Relaxed structures: Bi3TeSe2

In Bi3TeSe2, every Bi atom was replaced by Sc or Sb. Each began in the structure of Bi3TeSe2, and the atoms and the lattice relaxed within its symmetry.

Bi3TeSe2 (P-3m1), relaxed in PBE+D3(BJ) (VASP):
{"group": "P-3m1", "cell": {"a": 4.298, "c": 22.922}, "sites": [["Bi", "2c", 0, 0, 0.1148], ["Bi", "2d", "1/3", "2/3", 0.2948], ["Bi", "2d", "1/3", "2/3", 0.5381], ["Se", "2c", 0, 0, 0.3611], ["Se", "2d", "1/3", "2/3", 0.0506], ["Te", "2d", "1/3", "2/3", 0.7941]]}

Sb3TeSe2 (P-3m1), held on the lattice of Bi3TeSe2, relaxed in PBE+D3(BJ) (VASP):
{"group": "P-3m1", "cell": {"a": 4.298, "c": 22.923}, "sites": [["Sb", "2c", 0, 0, 0.1225], ["Sb", "2d", "1/3", "2/3", 0.2975], ["Sb", "2d", "1/3", "2/3", 0.5342], ["Se", "2c", 0, 0, 0.3617], ["Se", "2d", "1/3", "2/3", 0.0605], ["Te", "2d", "1/3", "2/3", 0.7889]]}
